Relaxed structures: MnFeSn4

In MnFeSn4, every Fe atom was replaced by Co or Ru. Each began in the structure of MnFeSn4, and the atoms and the lattice relaxed within its symmetry.

MnFeSn4 (I422), spin-polarized, relaxed in PBE (VASP):
{"group": "I422", "cell": {"a": 6.607, "c": 5.383}, "sites": [["Fe", "2b", 0, 0, 0.5], ["Mn", "2a", 0, 0, 0], ["Sn", "8j", 0.163, 0.337, 0.25]]}

MnFeSn4 (I422), spin-polarized, relaxed in PBEsol (SIESTA):
{"group": "I422", "cell": {"a": 6.509, "c": 5.317}, "sites": [["Fe", "2b", 0, 0, 0.5], ["Mn", "2a", 0, 0, 0], ["Sn", "8j", 0.1626, 0.3374, 0.25]]}

MnCoSn4 (I422), spin-polarized, not the ground state, relaxed in PBE (VASP):
{"group": "I422", "cell": {"a": 6.564, "c": 5.42}, "sites": [["Co", "2b", 0, 0, 0.5], ["Mn", "2a", 0, 0, 0], ["Sn", "8j", 0.1641, 0.3359, 0.25]]}

MnCoSn4 (I422), spin-polarized, not the ground state, relaxed in PBEsol (SIESTA):
{"group": "I422", "cell": {"a": 6.458, "c": 5.354}, "sites": [["Co", "2b", 0, 0, 0.5], ["Mn", "2a", 0, 0, 0], ["Sn", "8j", 0.1639, 0.3361, 0.25]]}

MnRuSn4 (I422), spin-polarized, relaxed in PBEsol (SIESTA):
{"group": "I422", "cell": {"a": 6.558, "c": 5.428}, "sites": [["Mn", "2a", 0, 0, 0], ["Ru", "2b", 0, 0, 0.5], ["Sn", "8j", 0.1611, 0.3389, 0.25]]}
